Crystal record: Na2Cd2GeSn (P-6m2)

Na2Cd2GeSn was derived from Sr2Zn2GeSn (P-6m2) by replacing Sr by Na, then replacing Zn by Cd.

The geometry is from r2SCAN (VASP, 500 eV cutoff) under symmetry constraints. Values from the hybrid HSE06 (our DFT code), PBEsol (VASP) and PBEsol+SOC (our DFT code) follow a separate relaxation.

Computing times, on virtual CPUs of a shared AMD EPYC server
Method | k-points | One run
r2SCAN (VASP) | 10×10×6 | not given
PBEsol (VASP) | 10×10×6 | not given
PBEsol+SOC (our DFT code) | 10×10×6 | 91 s on 1 CPU
r2SCAN+SOC (our DFT code) | 10×10×6 | 2.2 min on 1 CPU
HSE06 (our DFT code) | 8×8×5 | 67 s on 6 CPUs
One run is the wall time to compute the 6-atom cell from scratch, at fixed geometry with those k-points, plus any analysis of its bands, orbitals and charges, which differs between methods.

Optical values are for the mean permittivity over polarisations, from direct transitions, broadened by 0.1 eV or more, and lack excitons, local fields and phonons. They have a k-mesh of their own (16×16×10), which can leave them a few per cent off. Free electrons have Gaussian fillings of 0.2 eV here, and an assumed damping of 0.1 eV. In tests on known metals, the reflectance of orange or red light was typically 5 points off, but up to 30 in coloured ones such as copper and gold. In tests on known crystals, the index and extinction at 193 nm were typically 0.1 off, and at times 0.6. HSE06 tends to make a metal's bands too wide and its moments too large, so a GGA is often nearer to measurement. The density of states is a broadened average over interpolated bands, and can be 20% or more from the value at the Fermi level itself.

The crystal is hexagonal (P-6m2). Its primitive cell in POSCAR format:
Na2Cd2GeSn
1.0
4.8546 0 0
-2.4273 4.2042 0
0 0 6.9478
Cd Ge Na Sn
2 1 2 1
Direct
0.3333 0.6667 0
0.6667 0.3333 0.5
0.6667 0.3333 0
0 0 0.2413
0 0 0.7587
0.3333 0.6667 0.5

Formation energy (eV/atom): r2SCAN gives −0.113, HSE06 gives −0.068, PBEsol gives −0.085, PBEsol+SOC gives −0.086
Volume per atom (Å³): r2SCAN gives 23.63, HSE06 gives 24.02, PBEsol gives 23.01, PBEsol+SOC gives 22.94
Reflectance at 589 nm (%): r2SCAN gives 41.1, PBEsol gives 54.9
Refractive index at 589 nm: r2SCAN gives 2.91, PBEsol gives 3.51
Extinction coefficient at 193 nm: r2SCAN gives 1.79, PBEsol gives 1.64
Density of states at E_F (states/eV per atom): r2SCAN gives 0.31, HSE06 gives 0.22, PBEsol gives 0.32, PBEsol+SOC gives 0.32
Highest phonon at Γ (cm⁻¹): PBEsol+SOC gives 190

It has no band gap in r2SCAN, and the states at the Fermi level are mainly Sn p and Ge p. It has none in HSE06 either.

At 0 K, PBEsol+SOC finds it unstable, with imaginary vibration at the zone centre (down to 40i cm⁻¹).